NaLiSc2O4 (Pmn21)

NaLiSc2O4 was built from NaLiGa2O4 (Pc; itself made from LiGaO2 by substitution) by replacing Ga by Sc.

Method
Structure relaxed by PBEsol in the program VASP. Relaxed separately: the machine-learned potential SevenNet-0.

Computing times, on virtual CPUs of a shared server
Method | k-points | One run
PBEsol (VASP) | 7×5×4 | 5.4 min on 2 CPUs
SevenNet-0 | n/a | under 1 s on 1 CPU
One run is the wall time to compute the 16-atom cell from scratch, at fixed geometry with those k-points, plus any analysis of its bands, orbitals and charges, which differs between methods.

The cell's proportions changed by 40% as it relaxed.

Structure
data_NaLiSc2O4
_symmetry_space_group_name_H-M 'Pmn21'
_symmetry_Int_Tables_number 31
_cell_length_a 4.24
_cell_length_b 6.284
_cell_length_c 7.833
_cell_angle_alpha 90
_cell_angle_beta 90
_cell_angle_gamma 90
loop_
_atom_site_label
_atom_site_fract_x
_atom_site_fract_y
_atom_site_fract_z
Li1 0 0.8608 0.1524
O1 0 0.7039 0.3848
O2 0 0.1716 0.0973
O3 0 0.6356 0.8285
O4 0 0.1437 0.653
Na1 0 0.3134 0.3965
Sc1 0 0.826 0.6255
Sc2 0 0.3214 0.862

Na has 5 O at 2.21 to 2.51 Å; Li has 4 O at 2.00 to 2.12 Å; Sc has 5 O at 1.98 to 2.13 Å.

Properties
Property | PBEsol | SevenNet-0
Band gap (eV) | 3.93 | n/a
Formation energy (eV/atom) | −2.910 | −2.878
Volume per atom (Å³) | 13.04 | 13.59
Bulk modulus (GPa) | n/a | 65
Harmonic-mean electron mass (m_e) | 0.551 | n/a
Harmonic-mean hole mass (m_e) | 0.97 | n/a

In PBEsol the gap is direct; the valence edge is mainly O p; the conduction edge is mainly O s and Sc s. Local-orbital optB88-vdW in the program SIESTA disagrees on the harmonic-mean electron mass, giving 0.809 m_e.

Stability
At 0 K, SevenNet-0 finds no imaginary vibration in a supercell of 64 atoms.